Computed properties of WMo2NbC4 (Imm2)

WMo2NbC4 was built from WMo2CrC4 (Amm2; itself made from MoC by substitution) by rearranging the Mo and W atoms into a pattern of space group Imm2, then replacing Cr by Nb.

The geometry is from r2SCAN (VASP, 520 eV cutoff) under symmetry constraints. Values from the machine-learned potential MACE-MPA-0 follow a separate relaxation.

Computing times, on virtual CPUs of a shared Intel Xeon server
Method | k-points | One run
r2SCAN (VASP) | 6×6×6 | not given
r2SCAN (GPAW) | 6×6×6 | 6 min on 8 CPUs
OFR2 (VASP) | 6×6×6 | not given
MACE-MPA-0 | n/a | under 1 s on 1 CPU
PBEsol+DMFT (w2dynamics) | 6×6×6 | not given
One run is the wall time to compute the 16-atom cell from scratch, at fixed geometry with those k-points, plus any analysis of its bands, orbitals and charges, which differs between methods. DMFT's k-points and times are for primitive cells, which can have fewer atoms, and one run covers its bands and all the iterations of its loop.

The formation energy's elemental references include diamond-cubic C. The density of states is a broadened average over interpolated bands, and can be 20% or more from the value at the Fermi level itself.

Property | r2SCAN | MACE-MPA-0
Formation energy (eV/atom) | −0.221 | −0.120
Volume per atom (Å³) | 10.68 | 10.63
Bulk modulus (GPa) | n/a | 395
Density of states within 0.4 eV of E_F (states/eV per atom) | 0.40 | n/a

It has no band gap in r2SCAN. Dynamical mean-field theory (PBEsol+DMFT in w2dynamics; U = 3.2 eV and J = 0.53 eV on Mo d; U = 3 eV and J = 0.48 eV on Nb d) describes the paramagnet at 600 K. Such results depend on U and J. The paramagnet is a Fermi liquid. It has a mass enhancement of 1.0 and no large unscreened d moment.

At 0 K, MACE-MPA-0 finds no imaginary vibration at the zone centre.

data_WMo2NbC4
_symmetry_space_group_name_H-M 'Imm2'
_symmetry_Int_Tables_number 44
_cell_length_a 5.681
_cell_length_b 5.884
_cell_length_c 10.226
_cell_angle_alpha 90
_cell_angle_beta 90
_cell_angle_gamma 90
loop_
_atom_site_label
_atom_site_fract_x
_atom_site_fract_y
_atom_site_fract_z
C1 0.2459 0.2499 0.1689
C2 0.2589 0 0.4143
C3 0.243 0 0.9144
Nb1 0 0.2493 0.5006
Mo1 0 0.2494 0.9985
Mo2 0 0 0.7522
W1 0.5 0 0.2512
Mo3 0 0 0.2497
W2 0 0.5 0.2489